Computed properties of Nb2V3Ni (R-3m)

Nb2V3Ni was built from Ta2V3Ni (R-3m) by replacing Ta by Nb.

The geometry is from r2SCAN (our DFT code, 500 eV cutoff) under symmetry constraints. Values from the hybrid HSE06 (our DFT code) and PBEsol (our DFT code) follow a separate relaxation.

Computing times, on virtual CPUs of a shared Intel Xeon server
Method | k-points | One run
r2SCAN (our DFT code) | 10×10×10 | 85 s on 1 CPU
PBEsol (our DFT code) | 10×10×10 | 49 s on 1 CPU
r2SCAN+rVV10 (our DFT code) | 10×10×10 | 63 s on 1 CPU
HSE06 (our DFT code) | 8×8×8 | 71 s on 6 CPUs
RPA@r2SCAN (VASP) | n/a | not given
PBEsol+DMFT (w2dynamics) | 10×10×10 | not given
One run is the wall time to compute the 6-atom cell from scratch, at fixed geometry with those k-points, plus any analysis of its bands, orbitals and charges, which differs between methods. The RPA's time for a cell covers about twenty starts of its program, on the primitive cell and several k-meshes, which count as one run. DMFT's k-points and times are for primitive cells, which can have fewer atoms, and one run covers its bands and all the iterations of its loop.

The properties listed below are for a state with no moment on Ni. HSE06 tends to make a metal's bands too wide and its moments too large, so a GGA is often nearer to measurement. The density of states is a broadened average over interpolated bands, and can be 20% or more from the value at the Fermi level itself.

data_Nb2V3Ni
_symmetry_space_group_name_H-M 'R-3m'
_symmetry_Int_Tables_number 166
_cell_length_a 4.909
_cell_length_b 4.909
_cell_length_c 12.484
_cell_angle_alpha 90
_cell_angle_beta 90
_cell_angle_gamma 120
loop_
_atom_site_label
_atom_site_fract_x
_atom_site_fract_y
_atom_site_fract_z
V1 0 0.5 0.5
Ni1 0 0 0
Nb1 0 0 0.3718

Formation energy (eV/atom): r2SCAN gives −0.104, HSE06 gives −0.076, PBEsol gives −0.106
Volume per atom (Å³): r2SCAN gives 14.48, HSE06 gives 14.28, PBEsol gives 14.16
Bulk modulus (GPa): PBEsol gives 206
Density of states at E_F (states/eV per atom): r2SCAN gives 1.15, HSE06 gives 0.82, PBEsol gives 1.19
Shear modulus (GPa): PBEsol gives 77
Debye temperature from elasticity (K): PBEsol gives 435

It has no band gap in r2SCAN, and the states at the Fermi level are mainly V d and Nb d. It has none in HSE06 either. The machine-learned potential PET-OMat-S disagrees on the shear modulus, giving 53 GPa. Dynamical mean-field theory (PBEsol+DMFT in w2dynamics; U = 3 eV and J = 0.48 eV on Nb d; U = 8.5 eV and J = 0.93 eV on Ni d; U = 4.9 eV and J = 0.64 eV on V d) describes the paramagnet at 600 K. Such results depend on U and J. The paramagnet is a Fermi liquid. It has a mass enhancement of 1.3 and no large unscreened d moment.

At 0 K, r2SCAN finds no imaginary vibration at the zone centre. The RPA's numerical error is about 5 meV per atom in a crystal with a clear gap and 15 in one without, or at times three times that, so it doesn't resolve smaller differences. Its formation energies count from magnetic elements whose own energies can be 0.1 to 0.2 eV per atom off. In RPA@r2SCAN (VASP), at the r2SCAN geometry, this crystal's formation energy from the elements is −0.093 eV/atom.